Relaxed structures: GeSi5

In GeSi5, a fraction x of the Ge atoms was replaced by Sn. Every composition used one cell of 12 atoms with 2 of these sites, and the atoms and the lattice relaxed.

SnGeSi10 (Pm), relaxed in PBEsol (VASP):
{"group": "Pm", "cell": {"a": 6.788, "b": 3.917, "c": 9.601, "beta": 90.06}, "sites": [["Ge", "1a", 0.337, 0, 0.5827], ["Si", "1a", 0.3364, 0, 0.8317], ["Si", "1a", 0.649, 0, 0.1613], ["Si", "1a", 0.6637, 0, 0.9172], ["Si", "1a", 0.9953, 0, 0.5173], ["Si", "1b", 0.1699, 0.5, 0.9098], ["Si", "1b", 0.1855, 0.5, 0.1543], ["Si", "1b", 0.5012, 0.5, 0.248], ["Si", "1b", 0.5037, 0.5, 0.496], ["Si", "1b", 0.8287, 0.5, 0.5917], ["Si", "1b", 0.8306, 0.5, 0.8387], ["Sn", "1a", 0.999, 0, 0.2513]]}
